Magnetic moments of Na3Cr6O13 (C2/m)

The starting structure is that of Na3Ti6O13 (C2/m), with Ti replaced by Cr.

Method
VASP relaxed the atoms and the lattice in PBE+U, with PBE PAW potentials (O, Na_pv, Cr_pv), a 520 eV cutoff, Gaussian smearing of 0.05 eV, U = 3.7 eV on Cr d and 6×6×3 k-points along the computed cell's own vectors. r2SCAN was run once at that geometry, with no U, from the same starting spins. Its potential for Cr has the 3p shell in the core. The spins are collinear and spin–orbit coupling is left out, so no moment has an orbital part. An atom's moment is the part within a sphere round it, so the atoms' moments needn't add up to the cell's. In a test, such moments on V to Ni lay typically 0.2 to 0.4 μB from measured ordered moments. In a test, a search of spin orders like the one below ended with antiparallel spins for three in four known antiferromagnets, and with parallel ones for seven in eight ferromagnets.

Computing times, on virtual CPUs of a shared Intel Xeon server
Method | k-points | Work | Runs | Total CPU time
PBE+U (VASP) | 6×6×3 | 1 cell of 22 atoms, relaxed | 12 | 12 h
r2SCAN (VASP) | 6×6×3 | 1 cell of 22 atoms, fixed geometry | 1 | 1.7 h
A total includes any relaxation, mostly from another method's geometry, and further runs for band edges, spin states, other properties or references, whose cells and meshes can differ.

In a metal, r2SCAN tends to overstate moments. The PBE+U formation energy is against the pure elements, each relaxed by the same method but with no U on Cr. It includes the fitted corrections of Wang et al. (2021) that the Materials Project uses: −0.687 eV for each O and −1.999 eV for each Cr. In a test on known compounds, such values lay typically 0.05 eV per atom from measured enthalpies, and over 0.18 in one case of ten. It doesn't show whether the crystal is stable against other compounds.

Structure
The crystal is monoclinic, C2/m (No. 12), with a = 14.637 Å, b = 3.824 Å, c = 9.266 Å, β = 100.4°. These and the sites are of the conventional cell, and the computed one has 22 atoms.

Element | Site | Position | Spin moment in PBE+U (μB) | Spin moment in r2SCAN (μB)
O | 4i | 0.2463, 0, 0.2496 | −0.07 | −0.03
O | 4i | 0.0720, 0, 0.2924 | −0.21 | −0.19
O | 4i | 0.2961, 0, 0.5757 | −0.08 | −0.05
O | 4i | 0.1217, 0, 0.6005 | −0.05 | −0.03
O | 4i | 0.6509, 0, 0.1239 | −0.12 | −0.09
O | 4i | 0.8404, 0, 0.0956 | −0.17 | −0.12
O | 2a | 0, 0, 0 | −0.11 | 0.00
Na | 4i | 0.4477, 0, 0.1560 | 0.00 | 0.00
Na | 2d | 0, 1/2, 1/2 | 0.00 | 0.00
Cr | 4i | 0.1225, 0, 0.1061 | 2.75 | 2.56
Cr | 4i | 0.1747, 0, 0.4274 | 2.26 | 2.27
Cr | 4i | 0.2241, 0, 0.7641 | 2.16 | 2.04

Results
Property | Method and value
Net spin moment of the 22-atom cell | PBE+U gives 13.00 μB, r2SCAN gives 13.00 μB
Formation energy | PBE+U gives −1.997 eV/atom
Volume | PBE+U gives 11.59 Å³ per atom

In PBE+U the state given has parallel spins, and no gap or one of under 0.1 eV. Its spins started with sizes of 4 μB on Cr. The crystal was first relaxed from a start with parallel spins, and two other patterns of signs were then tried at that geometry. The first state is the one given. The nearest other had antiparallel spins that cancel, and lay 51 meV per atom of Cr above it. An order that wasn't tried may lie lower. The relaxation kept the symmetry of the atoms and their starting spins. Any distortions of under 0.02 Å were then averaged out.